Computed properties of Cd4Zn2Se5Te (P3m1)

The starting structure is that of CdSe (P6_3mc), with 1/3 of the Cd replaced by Zn and 1/6 of the Se replaced by Te in one ordered arrangement.

How was it computed?
r2SCAN: meta-GGA DFT (VASP), gave the structure
HSE06: hybrid DFT (VASP), at the r2SCAN geometry

Computing times, on virtual CPUs of a shared Intel Xeon server
Method | k-points | One run
r2SCAN (VASP) | 9×9×2 | not given
r2SCAN (GPAW) | 9×9×2 | 5.7 min on 8 CPUs
HSE06 (VASP) | 8×8×2 | not given
PBE0 (VASP) | 4×4×1 | not given
One run is the wall time to compute the 12-atom cell from scratch, at fixed geometry with those k-points, plus any analysis of its bands, orbitals and charges, which differs between methods. HSE06 (VASP) takes its exact exchange from every second k-point along each axis. Semilocal runs correct the energies, forces and stresses of PBE0 (VASP) for a coarse k-mesh, and a single run's time leaves them out.

Spin-orbit coupling is left out of the properties listed below, though the crystal holds Te.

Where are the atoms?
data_Cd4Zn2Se5Te
_symmetry_space_group_name_H-M 'P3m1'
_symmetry_Int_Tables_number 156
_cell_length_a 4.265
_cell_length_b 4.265
_cell_length_c 21.187
_cell_angle_alpha 90
_cell_angle_beta 90
_cell_angle_gamma 120
loop_
_atom_site_label
_atom_site_fract_x
_atom_site_fract_y
_atom_site_fract_z
Zn1 0.6667 0.3333 0.5015
Zn2 0.3333 0.6667 0.6505
Se1 0.6667 0.3333 0.2981
Se2 0.3333 0.6667 0.1282
Se3 0.6667 0.3333 0.6178
Se4 0.3333 0.6667 0.4685
Se5 0.6667 0.3333 0.9583
Cd1 0.6667 0.3333 0.1731
Cd2 0.3333 0.6667 0.3432
Cd3 0.6667 0.3333 0.8339
Cd4 0.3333 0.6667 0.0032
Te1 0.3333 0.6667 0.7754

What does the calculation predict?
Property | Method and value
Band gap (eV) | r2SCAN gives 0.32, HSE06 gives 0.77
Formation energy (eV/atom) | r2SCAN gives −0.699
Volume per atom (Å³) | r2SCAN gives 27.81
Harmonic-mean electron mass (m_e) | r2SCAN gives 0.091

In r2SCAN the gap is direct; the valence edge is mainly Te p; the conduction edge is mainly Se s, Cd s and Zn s. PBE0 typically makes a semiconductor's gap 0.5 eV too wide. The hybrid PBE0 in the program VASP disagrees on the band gap, giving 1.41 eV. Local-orbital PBEsol in the program SIESTA disagrees on the band gap, giving 0.00 eV.

What is known of its stability?
At 0 K, the machine-learned potential PET-MAD-S 1.6 finds no imaginary vibration in a supercell of 48 atoms.